Relaxed structures: WMoSe4

Biaxial strain was applied to WMoSe4 in the (100) plane. Positive strain is tensile. Indices refer to the conventional cell of the ordered crystal (Pmma). On the hexagonal axes of the simpler crystal in which Mo and W aren't told apart, (100) is of the type {0001}. The atoms and the rest of the lattice relaxed, so that the only stress is the imposed one.

WMoSe4 (Pmma), +1% biaxial strain in the (100) plane, relaxed in PBE+D3(BJ) (VASP):
{"group": "Pmma", "cell": {"a": 12.706, "b": 3.313, "c": 5.739}, "sites": [["Mo", "2f", 0.25, 0.5, 0.8324], ["Se", "4i", 0.1186, 0, 0.6668], ["Se", "4j", 0.1188, 0.5, 0.1664], ["W", "2e", 0.25, 0, 0.3344]]}

WMoSe4 (Pmma), +2% biaxial strain in the (100) plane, relaxed in PBE+D3(BJ) (VASP):
{"group": "Pmma", "cell": {"a": 12.657, "b": 3.346, "c": 5.796}, "sites": [["Mo", "2f", 0.25, 0.5, 0.8323], ["Se", "4i", 0.119, 0, 0.6667], ["Se", "4j", 0.1192, 0.5, 0.1666], ["W", "2e", 0.25, 0, 0.3344]]}

WMoSe4 (Pmma), +3% biaxial strain in the (100) plane, relaxed in PBE+D3(BJ) (VASP):
{"group": "Pmma", "cell": {"a": 12.61, "b": 3.378, "c": 5.853}, "sites": [["Mo", "2f", 0.25, 0.5, 0.8322], ["Se", "4i", 0.1194, 0, 0.6665], ["Se", "4j", 0.1196, 0.5, 0.1667], ["W", "2e", 0.25, 0, 0.3345]]}

WMoSe4 (Pmma), +3% biaxial strain in the (100) plane, other dimensions held, relaxed in PBE+D3(BJ) (VASP):
{"group": "Pmma", "cell": {"a": 12.755, "b": 3.378, "c": 5.853}, "sites": [["Mo", "2f", 0.25, 0.5, 0.8322], ["Se", "4i", 0.1208, 0, 0.6665], ["Se", "4j", 0.1209, 0.5, 0.1667], ["W", "2e", 0.25, 0, 0.3345]]}
